Relaxed structures: SrCaTi2O6

In SrCaTi2O6, every Ti atom was replaced by Zr, Nb, Sn or Hf. Each began in the structure of SrCaTi2O6, and the atoms and the lattice relaxed within its symmetry.

SrCaZr2O6 (Fm-3m), unstable to distortion according to a learned potential, relaxed in r2SCAN:
{"group": "Fm-3m", "cell": {"a": 8.26}, "sites": [["Ca", "4a", 0, 0, 0], ["O", "24d", 0, 0.25, 0.25], ["Sr", "4b", 0, 0, 0.5], ["Zr", "8c", 0.25, 0.25, 0.25]]}

SrCaNb2O6 (Fm-3m), unstable to distortion according to a learned potential, relaxed in r2SCAN:
{"group": "Fm-3m", "cell": {"a": 8.035}, "sites": [["Ca", "4a", 0, 0, 0], ["Nb", "8c", 0.25, 0.25, 0.25], ["O", "24d", 0, 0.25, 0.25], ["Sr", "4b", 0, 0, 0.5]]}

SrCaSn2O6 (Fm-3m), unstable to distortion according to a learned potential, relaxed in r2SCAN:
{"group": "Fm-3m", "cell": {"a": 8.077}, "sites": [["Ca", "4a", 0, 0, 0], ["O", "24d", 0, 0.25, 0.25], ["Sn", "8c", 0.25, 0.25, 0.25], ["Sr", "4b", 0, 0, 0.5]]}

SrCaHf2O6 (Fm-3m), unstable to distortion according to a learned potential, relaxed in r2SCAN:
{"group": "Fm-3m", "cell": {"a": 8.201}, "sites": [["Ca", "4a", 0, 0, 0], ["Hf", "8c", 0.25, 0.25, 0.25], ["O", "24d", 0, 0.25, 0.25], ["Sr", "4b", 0, 0, 0.5]]}

SrCaHf2O6 (Fm-3m), unstable to distortion according to a learned potential, relaxed in PBEsol:
{"group": "Fm-3m", "cell": {"a": 8.18}, "sites": [["Ca", "4a", 0, 0, 0], ["Hf", "8c", 0.25, 0.25, 0.25], ["O", "24d", 0, 0.25, 0.25], ["Sr", "4b", 0, 0, 0.5]]}

SrCaNb2O6 (Fm-3m), held on the lattice of SrCaTi2O6, relaxed in r2SCAN:
{"group": "Fm-3m", "cell": {"a": 7.761}, "sites": [["Ca", "4a", 0, 0, 0], ["Nb", "8c", 0.25, 0.25, 0.25], ["O", "24d", 0, 0.25, 0.25], ["Sr", "4b", 0, 0, 0.5]]}

SrCaNb2O6 (Fm-3m), held on the lattice of SrCaTi2O6, relaxed in PBEsol:
{"group": "Fm-3m", "cell": {"a": 7.733}, "sites": [["Ca", "4a", 0, 0, 0], ["Nb", "8c", 0.25, 0.25, 0.25], ["O", "24d", 0, 0.25, 0.25], ["Sr", "4b", 0, 0, 0.5]]}
